Computed properties of MgAg2SbS4 (I-42m)

This crystal was built from MgCu2SbS4 (I-42m) by replacing Cu by Ag.

We optimised the atoms and lattice with plane-wave r2SCAN in our DFT code, keeping the symmetry. For comparison we relaxed it with the hybrid HSE06 (our DFT code), PBEsol (our DFT code) and the machine-learned potential PET-OMat-S.

Computing times, on virtual CPUs of a shared AMD EPYC server
Method | k-points | One run
r2SCAN (our DFT code) | 9×9×9 | 2.1 min on 1 CPU
r2SCAN (VASP) | 9×9×9 | not given
PBEsol (our DFT code) | 9×9×9 | 78 s on 1 CPU
r2SCAN+SOC (our DFT code) | 9×9×9 | 2.8 min on 2 CPUs
HSE06 (our DFT code) | 7×7×7 | 2.2 min on 8 CPUs
PET-OMat-S | n/a | under 1 s on 1 CPU
One run is the wall time to compute the 8-atom cell from scratch, at fixed geometry with those k-points, plus any analysis of its bands, orbitals and charges, which differs between methods.

The formation energy's elemental references include the S8 molecule. HSE06 tends to make a metal's bands too wide and its moments too large, so a GGA is often nearer to measurement. The density of states is a broadened average over interpolated bands, and can be 20% or more from the value at the Fermi level itself.

Property | Method and value
Formation energy (eV/atom) | r2SCAN gives −0.482, HSE06 gives −0.436, PBEsol gives −0.382, PET-OMat-S gives −0.391
Volume per atom (Å³) | r2SCAN gives 24.53, HSE06 gives 24.73, PBEsol gives 23.81, PET-OMat-S gives 25.02
Bulk modulus (GPa) | PBEsol gives 58, PET-OMat-S gives 49
Density of states at E_F (states/eV per atom) | r2SCAN gives 0.38, HSE06 gives 0.33, PBEsol gives 0.38
Shear modulus (GPa) | PBEsol gives 9, PET-OMat-S gives 9
Debye temperature from elasticity (K) | PBEsol gives 167, PET-OMat-S gives 176

It has no band gap in r2SCAN, and the states at the Fermi level are mainly S p and Sb s. It has none in HSE06 either.

At 0 K, PBEsol finds an imaginary vibration in a supercell of 64 atoms, which may only come from too few k-points.

data_MgAg2SbS4
_symmetry_space_group_name_H-M 'I-42m'
_symmetry_Int_Tables_number 121
_cell_length_a 5.738
_cell_length_b 5.738
_cell_length_c 11.922
_cell_angle_alpha 90
_cell_angle_beta 90
_cell_angle_gamma 90
loop_
_atom_site_label
_atom_site_fract_x
_atom_site_fract_y
_atom_site_fract_z
Mg1 0 0 0
S1 0.2542 0.2542 0.3786
Ag1 0 0.5 0.25
Sb1 0 0 0.5